Crystal record: MgZnSnSe4 (I-4)

The starting structure is that of ZnIn2Se4 (I-4), with In replaced by equal parts of Mg and Sn in one ordered arrangement.

We optimised the atoms and lattice with plane-wave PBEsol in VASP, keeping the symmetry. For comparison we relaxed it with the machine-learned potential PET-MAD-S 1.6.

Computing times, on virtual CPUs of a shared server
Method | k-points | One run
PBEsol (VASP) | 7×7×7 | 2.9 min on 1 CPU
PET-MAD-S 1.6 | n/a | under 1 s on 1 CPU
One run is the wall time to compute the 7-atom cell from scratch, at fixed geometry with those k-points, plus any analysis of its bands, orbitals and charges, which differs between methods.

The crystal is tetragonal (I-4). Its primitive cell in JSON:
{"lattice_angstrom": [[5.5572, -2.8859, 2.8859], [5.5572, 2.8859, -2.8859], [-5.5572, 2.8859, 2.8859]], "species": ["Mg", "Zn", "Se", "Se", "Se", "Se", "Sn"], "fractional": [[0.5, 0.5, 0.0], [0.0, 0.0, 0.0], [0.6463, 0.1269, 0.0363], [0.0907, 0.61, 0.9637], [0.39, 0.3537, 0.4807], [0.8731, 0.9093, 0.5193], [0.25, 0.75, 0.5]]}

Mg has 4 Se at 2.58 Å; Zn has 4 Se at 2.45 Å; Sn has 4 Se at 2.56 Å.

Property | PBEsol | PET-MAD-S 1.6
Band gap (eV) | 1.19 | n/a
Formation energy (eV/atom) | −0.645 | −0.822
Volume per atom (Å³) | 26.45 | 27.24
Bulk modulus (GPa) | n/a | 32
Harmonic-mean electron mass (m_e) | 0.164 | n/a
Harmonic-mean hole mass (m_e) | 0.39 | n/a

In PBEsol the gap is direct; the valence edge is mainly Se p; the conduction edge is mainly Se p, Sn s and Se s.

At 0 K, PET-MAD-S 1.6 finds no imaginary vibration in a supercell of 56 atoms.